Relaxed structures: PtPdSe2S2

A uniaxial stress strained a sheet of PtPdSe2S2 along a shortest lattice vector. Positive strain is tensile. The atoms and the rest of the lattice relaxed, so that the only stress is the imposed one.

A sheet of PtPdSe2S2, relaxed in PBE (GPAW):
6
Lattice="-0.0055 -5.7408 0 5.6142 0.0004 0 0 0 14.4105" pbc="T T F"
Se 3.407 -3.53 6.516
Se 5.028 -0.659 6.511
Pt 0.042 -2.894 7.25
Pd 2.763 -0.025 7.251
S 0.617 -5.045 7.908
S 2.164 -2.197 7.9

A sheet of PtPdSe2S2, relaxed in PW91 (SIESTA):
6
Lattice="-0.0054 -5.7718 0 5.6271 0.0003 0 0 0 14.4105" pbc="T T F"
Se 3.406 -3.546 6.476
Se 5.05 -0.658 6.472
Pt 0.06 -2.916 7.26
Pd 2.752 -0.031 7.256
S 0.613 -5.069 7.94
S 2.173 -2.208 7.931

A sheet of PtPdSe2S2, +0.5% uniaxial strain along a shortest lattice vector, relaxed in PBE (GPAW):
6
Lattice="-0.0057 -5.7397 0 5.6426 0.0005 0 0 0 14.4105" pbc="T T F"
Se 3.429 -3.53 6.523
Se 5.049 -0.659 6.517
Pt 0.043 -2.893 7.25
Pd 2.776 -0.025 7.251
S 0.626 -5.045 7.902
S 2.169 -2.197 7.893

A sheet of PtPdSe2S2, +0.5% uniaxial strain along a shortest lattice vector, relaxed in PW91 (SIESTA):
6
Lattice="-0.0056 -5.7712 0 5.6552 0.0004 0 0 0 14.4105" pbc="T T F"
Se 3.428 -3.546 6.483
Se 5.07 -0.658 6.479
Pt 0.061 -2.916 7.26
Pd 2.765 -0.031 7.256
S 0.622 -5.069 7.934
S 2.178 -2.207 7.925

A sheet of PtPdSe2S2, +1% uniaxial strain along a shortest lattice vector, relaxed in PBE (GPAW):
6
Lattice="-0.0059 -5.7384 0 5.6706 0.0007 0 0 0 14.4105" pbc="T T F"
Se 3.452 -3.529 6.529
Se 5.069 -0.658 6.523
Pt 0.044 -2.893 7.25
Pd 2.79 -0.025 7.251
S 0.633 -5.044 7.895
S 2.175 -2.196 7.887

A sheet of PtPdSe2S2, +1% uniaxial strain along a shortest lattice vector, relaxed in PW91 (SIESTA):
6
Lattice="-0.0057 -5.7701 0 5.6833 0.0004 0 0 0 14.4105" pbc="T T F"
Se 3.45 -3.545 6.49
Se 5.09 -0.657 6.485
Pt 0.062 -2.915 7.259
Pd 2.779 -0.031 7.256
S 0.63 -5.068 7.928
S 2.183 -2.207 7.919

A sheet of PtPdSe2S2, +1.5% uniaxial strain along a shortest lattice vector, relaxed in PBE (GPAW):
6
Lattice="-0.0058 -5.7372 0 5.6987 0.0006 0 0 0 14.4105" pbc="T T F"
Se 3.474 -3.529 6.536
Se 5.089 -0.658 6.53
Pt 0.044 -2.892 7.25
Pd 2.803 -0.025 7.251
S 0.641 -5.043 7.889
S 2.18 -2.195 7.88

A sheet of PtPdSe2S2, +1.5% uniaxial strain along a shortest lattice vector, relaxed in PW91 (SIESTA):
6
Lattice="-0.0059 -5.7691 0 5.7114 0.0007 0 0 0 14.4105" pbc="T T F"
Se 3.473 -3.545 6.497
Se 5.111 -0.657 6.491
Pt 0.063 -2.915 7.259
Pd 2.792 -0.031 7.255
S 0.638 -5.067 7.921
S 2.188 -2.206 7.912

A sheet of PtPdSe2S2, +1.5% uniaxial strain along a shortest lattice vector, other dimensions held, relaxed in PBE (GPAW):
6
Lattice="-0.0055 -5.7411 0 5.6987 0.0003 0 0 0 14.4105" pbc="T T F"
Se 3.475 -3.532 6.537
Se 5.089 -0.66 6.53
Pt 0.044 -2.894 7.25
Pd 2.803 -0.025 7.251
S 0.642 -5.045 7.888
S 2.18 -2.197 7.879

A sheet of PtPdSe2S2, +1.5% uniaxial strain along a shortest lattice vector, other dimensions held, relaxed in PW91 (SIESTA):
6
Lattice="-0.0055 -5.7718 0 5.7114 0.0003 0 0 0 14.4105" pbc="T T F"
Se 3.473 -3.547 6.498
Se 5.111 -0.658 6.492
Pt 0.063 -2.916 7.259
Pd 2.792 -0.031 7.256
S 0.638 -5.069 7.921
S 2.188 -2.207 7.912
